Computed properties of Ir7Rh (Fm-3m)

The starting structure is a calculated one from the Alexandria database (agm003262900).

We optimised the atoms and lattice with plane-wave r2SCAN in our DFT code, keeping the symmetry. We then ran the hybrid HSE06 (our DFT code) on the result. For comparison we relaxed it with PBEsol (our DFT code).

Computing times, on virtual CPUs of a shared AMD EPYC server
Method | k-points | One run
r2SCAN (our DFT code) | 9×9×9 | 40 s on 1 CPU
PBEsol (our DFT code) | 9×9×9 | 24 s on 1 CPU
MS2 (VASP) | 9×9×9 | not given
OFR2 (VASP) | 9×9×9 | not given
HSE06 (our DFT code) | 7×7×7 | 30 s on 8 CPUs
HSE12s+SOC (our DFT code) | 7×7×7 | 1.9 min on 16 CPUs
PBEsol+DMFT (w2dynamics) | 14×14×14 | not given
One run is the wall time to compute the 8-atom cell from scratch, at fixed geometry with those k-points, plus any analysis of its bands, orbitals and charges, which differs between methods. DMFT's k-points and times are for primitive cells, which can have fewer atoms, and one run covers its bands and all the iterations of its loop.

The resistivity is only the part that phonons cause in a perfect, ordered crystal, by the Boltzmann equation with harmonic phonons and no thermal expansion. In tests, half of 74 compounds measured 1.1 to 2 times r2SCAN's value, or 1.2 to 2.1 times PBEsol's, in part from their defects. A quarter measured more, carbides often several times as much, and a few about a third less than was computed. Spin-orbit coupling is left out, and can matter with Ir: in tests with Ta, W, Re, Ir and Pt, leaving it out put the resistivity 4 to 36% low. HSE06 tends to make a metal's bands too wide and its moments too large, so a GGA is often nearer to measurement. The density of states is a broadened average over interpolated bands, and can be 20% or more from the value at the Fermi level itself.

{"space_group": "Fm-3m (No. 225)", "abc_angstrom": [7.677, 7.677, 7.677], "angles": [90, 90, 90], "sites": [["Rh", "4a", 0, 0, 0], ["Ir", "4b", 0, 0, 0.5], ["Ir", "24d", 0, 0.25, 0.25]]}

At 0 K, r2SCAN finds no imaginary vibration in a supercell of 64 atoms.

Property | r2SCAN | HSE06 | PBEsol
Formation energy (eV/atom) | −0.005 | n/a | −0.005
Volume per atom (Å³) | 14.14 | n/a | 13.98
Resistivity from phonons at 300 K (mean over directions), in μΩ cm | 5.51 | n/a | 5.03
Bulk modulus (GPa) | n/a | n/a | 377
Density of states at E_F (states/eV per atom) | 0.93 | 0.79 | 0.95

It has no band gap in r2SCAN, and the states at the Fermi level are mainly Ir d. It has none in HSE06 or HSE12s+SOC either. The tight-binding model GFN1-xTB disagrees on the bulk modulus, giving 211 GPa. Dynamical mean-field theory (PBEsol+DMFT in w2dynamics; U = 4.5 eV and J = 0.67 eV on Rh d) describes the paramagnet at 600 K. Such results depend on U and J. The paramagnet is a Fermi liquid. It has a mass enhancement of 1.0 and no large unscreened d moment.